Relaxed structures: MgPd3Cu2

In MgPd3Cu2, every Cu atom was replaced by Ni, Ag or Au. Each began in the structure of MgPd3Cu2, and the atoms and the lattice relaxed within its symmetry.

MgPd3Cu2 (P-3m1), relaxed in r2SCAN+rVV10:
{"group": "P-3m1", "cell": {"a": 4.26, "c": 5.215}, "sites": [["Cu", "2d", "1/3", "2/3", 0.6648], ["Mg", "1a", 0, 0, 0], ["Pd", "1b", 0, 0, 0.5], ["Pd", "2d", "1/3", "2/3", 0.1736]]}

MgPd3Cu2 (P-3m1), relaxed in HSE06:
{"group": "P-3m1", "cell": {"a": 4.301, "c": 5.276}, "sites": [["Cu", "2d", "1/3", "2/3", 0.6637], ["Mg", "1a", 0, 0, 0], ["Pd", "1b", 0, 0, 0.5], ["Pd", "2d", "1/3", "2/3", 0.1715]]}

MgPd3Cu2 (P-3m1), relaxed in HSEsol:
{"group": "P-3m1", "cell": {"a": 4.25, "c": 5.216}, "sites": [["Cu", "2d", "1/3", "2/3", 0.6642], ["Mg", "1a", 0, 0, 0], ["Pd", "1b", 0, 0, 0.5], ["Pd", "2d", "1/3", "2/3", 0.1726]]}

MgPd3Ni2 (P-3m1), spin-polarized, relaxed in PBEsol:
{"group": "P-3m1", "cell": {"a": 4.228, "c": 5.18}, "sites": [["Mg", "1a", 0, 0, 0], ["Ni", "2d", "1/3", "2/3", 0.6545], ["Pd", "1b", 0, 0, 0.5], ["Pd", "2d", "1/3", "2/3", 0.1695]]}

MgPd3Ni2 (P-3m1), spin-polarized, relaxed in r2SCAN+rVV10:
{"group": "P-3m1", "cell": {"a": 4.251, "c": 5.209}, "sites": [["Mg", "1a", 0, 0, 0], ["Ni", "2d", "1/3", "2/3", 0.6617], ["Pd", "1b", 0, 0, 0.5], ["Pd", "2d", "1/3", "2/3", 0.1724]]}

MgPd3Ni2 (P-3m1), spin-polarized, relaxed in HSEsol:
{"group": "P-3m1", "cell": {"a": 4.277, "c": 5.193}, "sites": [["Mg", "1a", 0, 0, 0], ["Ni", "2d", "1/3", "2/3", 0.6662], ["Pd", "1b", 0, 0, 0.5], ["Pd", "2d", "1/3", "2/3", 0.1754]]}

MgPd3Ag2 (P-3m1), relaxed in PBEsol:
{"group": "P-3m1", "cell": {"a": 4.446, "c": 5.44}, "sites": [["Ag", "2d", "1/3", "2/3", 0.6596], ["Mg", "1a", 0, 0, 0], ["Pd", "1b", 0, 0, 0.5], ["Pd", "2d", "1/3", "2/3", 0.1583]]}

MgPd3Ag2 (P-3m1), relaxed in r2SCAN+rVV10:
{"group": "P-3m1", "cell": {"a": 4.46, "c": 5.459}, "sites": [["Ag", "2d", "1/3", "2/3", 0.6588], ["Mg", "1a", 0, 0, 0], ["Pd", "1b", 0, 0, 0.5], ["Pd", "2d", "1/3", "2/3", 0.1564]]}

MgPd3Ag2 (P-3m1), relaxed in HSEsol:
{"group": "P-3m1", "cell": {"a": 4.44, "c": 5.454}, "sites": [["Ag", "2d", "1/3", "2/3", 0.6585], ["Mg", "1a", 0, 0, 0], ["Pd", "1b", 0, 0, 0.5], ["Pd", "2d", "1/3", "2/3", 0.1565]]}

MgPd3Au2 (P-3m1), unstable to distortion according to a learned potential, relaxed in PBEsol:
{"group": "P-3m1", "cell": {"a": 4.465, "c": 5.444}, "sites": [["Au", "2d", "1/3", "2/3", 0.6633], ["Mg", "1a", 0, 0, 0], ["Pd", "1b", 0, 0, 0.5], ["Pd", "2d", "1/3", "2/3", 0.1609]]}

MgPd3Au2 (P-3m1), unstable to distortion according to a learned potential, relaxed in r2SCAN+rVV10:
{"group": "P-3m1", "cell": {"a": 4.477, "c": 5.459}, "sites": [["Au", "2d", "1/3", "2/3", 0.6635], ["Mg", "1a", 0, 0, 0], ["Pd", "1b", 0, 0, 0.5], ["Pd", "2d", "1/3", "2/3", 0.1598]]}

MgPd3Au2 (P-3m1), unstable to distortion according to a learned potential, relaxed in HSE06:
{"group": "P-3m1", "cell": {"a": 4.501, "c": 5.505}, "sites": [["Au", "2d", "1/3", "2/3", 0.6617], ["Mg", "1a", 0, 0, 0], ["Pd", "1b", 0, 0, 0.5], ["Pd", "2d", "1/3", "2/3", 0.1582]]}

MgPd3Au2 (P-3m1), unstable to distortion according to a learned potential, relaxed in HSEsol:
{"group": "P-3m1", "cell": {"a": 4.454, "c": 5.44}, "sites": [["Au", "2d", "1/3", "2/3", 0.6616], ["Mg", "1a", 0, 0, 0], ["Pd", "1b", 0, 0, 0.5], ["Pd", "2d", "1/3", "2/3", 0.1587]]}

MgPd3Au2 (P-3m1), held on the lattice of MgPd3Cu2, relaxed in r2SCAN:
{"group": "P-3m1", "cell": {"a": 4.278, "c": 5.238}, "sites": [["Au", "2d", "1/3", "2/3", 0.6616], ["Mg", "1a", 0, 0, 0], ["Pd", "1b", 0, 0, 0.5], ["Pd", "2d", "1/3", "2/3", 0.1559]]}

MgPd3Au2 (P-3m1), held on the lattice of MgPd3Cu2, relaxed in PBEsol:
{"group": "P-3m1", "cell": {"a": 4.255, "c": 5.212}, "sites": [["Au", "2d", "1/3", "2/3", 0.6615], ["Mg", "1a", 0, 0, 0], ["Pd", "1b", 0, 0, 0.5], ["Pd", "2d", "1/3", "2/3", 0.1564]]}

MgPd3Au2 (P-3m1), held on the lattice of MgPd3Cu2, relaxed in r2SCAN+rVV10:
{"group": "P-3m1", "cell": {"a": 4.26, "c": 5.215}, "sites": [["Au", "2d", "1/3", "2/3", 0.6614], ["Mg", "1a", 0, 0, 0], ["Pd", "1b", 0, 0, 0.5], ["Pd", "2d", "1/3", "2/3", 0.1557]]}

MgPd3Au2 (P-3m1), held on the lattice of MgPd3Cu2, relaxed in HSEsol:
{"group": "P-3m1", "cell": {"a": 4.25, "c": 5.216}, "sites": [["Au", "2d", "1/3", "2/3", 0.6605], ["Mg", "1a", 0, 0, 0], ["Pd", "1b", 0, 0, 0.5], ["Pd", "2d", "1/3", "2/3", 0.1553]]}
